Computed properties of C10ZnMn2O10 (P-1)

This crystal was derived from C10HgMn2O10 (P-1) by replacing Hg by Zn.

We optimised the atoms and lattice with plane-wave r2SCAN+rVV10 in our DFT code, keeping the symmetry. We then ran the hybrid HSE06 (our DFT code) on the result. For comparison we relaxed it with rVV10 (our DFT code).

Computing times, on virtual CPUs of a shared AMD EPYC server
Method | k-points | One run
r2SCAN+rVV10 (our DFT code) | 3×3×2 | 39 s on 1 CPU
rVV10 (our DFT code) | 3×3×2 | 31 s on 1 CPU
SCAN (VASP) | 3×3×2 | not given
TASK (VASP) | 3×3×2 | not given
CAM-B3LYP (VASP) | 2×2×1 | not given
HSE06 (our DFT code) | 2×2×1 | 40 s on 1 CPU
One run is the wall time to compute the 23-atom cell from scratch, at fixed geometry with those k-points, plus any analysis of its bands, orbitals and charges, which differs between methods.

The properties listed below are for a state with no moment on Mn. The formation energy's elemental references include diamond-cubic C and antiferromagnetic fcc Mn.

data_C10ZnMn2O10
_symmetry_space_group_name_H-M 'P-1'
_symmetry_Int_Tables_number 2
_cell_length_a 6.069
_cell_length_b 6.088
_cell_length_c 8.992
_cell_angle_alpha 81.84
_cell_angle_beta 89.02
_cell_angle_gamma 82.98
loop_
_atom_site_label
_atom_site_fract_x
_atom_site_fract_y
_atom_site_fract_z
C1 0.0313 0.5723 0.1814
C2 0.3626 0.2233 0.8705
C3 0.2211 0.3194 0.5862
C4 0.738 0.1011 0.2557
C5 0.1273 0.8965 0.3147
O1 0.4848 0.7505 0.0634
O2 0.1269 0.4127 0.1468
O3 0.6536 0.2768 0.2669
O4 0.7156 0.0561 0.6351
O5 0.2788 0.4129 0.4757
Mn1 0.1258 0.1792 0.7613
Zn1 0 0 0

Method | Band gap (eV) | Formation energy (eV/atom) | Volume per atom (Å³) | Bulk modulus (GPa)
r2SCAN+rVV10 | 3.37 | −0.776 | 14.19 | n/a
HSE06 | 4.00 | n/a | n/a | n/a
rVV10 | 2.89 | −0.861 | 14.75 | 12

In r2SCAN+rVV10 the gap is indirect; the conduction edge is mainly C p and O p. CAM-B3LYP typically makes a semiconductor's gap 2.5 eV too wide. The hybrid CAM-B3LYP in the program VASP disagrees on the band gap, giving 7.09 eV.

At 0 K, r2SCAN+rVV10 finds no imaginary vibration at the zone centre.